Tetragonal Cu5In2Sn from first principles

This crystal was modelled from Ag5In2Sn (I4/mmm) by replacing Ag by Cu.

We optimised the atoms and lattice with plane-wave r2SCAN in VASP, keeping the symmetry. For comparison we relaxed it with the machine-learned potential PET-OMat-S.

Computing times, on virtual CPUs of a shared Intel Xeon server
Method | k-points | One run
r2SCAN (VASP) | 7×7×7 | not given
r2SCAN (GPAW) | 7×7×7 | 2.4 min on 8 CPUs
PET-OMat-S | n/a | under 1 s on 1 CPU
One run is the wall time to compute the 8-atom cell from scratch, at fixed geometry with those k-points, plus any analysis of its bands, orbitals and charges, which differs between methods.

A machine-learned potential finds that this structure, once disturbed, distorts and gains at least 61 meV per atom. In a related crystal, the density of states at E_F still moved on a denser k-mesh. The density of states is a broadened average over interpolated bands, and can be 20% or more from the value at the Fermi level itself.

data_Cu5In2Sn
_symmetry_space_group_name_H-M 'I4/mmm'
_symmetry_Int_Tables_number 139
_cell_length_a 6.572
_cell_length_b 6.572
_cell_length_c 5.787
_cell_angle_alpha 90
_cell_angle_beta 90
_cell_angle_gamma 90
loop_
_atom_site_label
_atom_site_fract_x
_atom_site_fract_y
_atom_site_fract_z
Cu1 0 0 0
Cu2 0.25 0.25 0.25
In1 0 0.5 0
Sn1 0 0 0.5

Method | Formation energy (eV/atom) | Volume per atom (Å³) | Density of states at E_F (states/eV per atom)
r2SCAN | 0.146 | 15.62 | 0.23
PET-OMat-S | 0.124 | 16.09 | n/a

It has no band gap in r2SCAN.

At 0 K, PET-OMat-S finds it unstable, with imaginary vibration at the zone centre (down to 72i cm⁻¹). In r2SCAN it is unstable against its elements.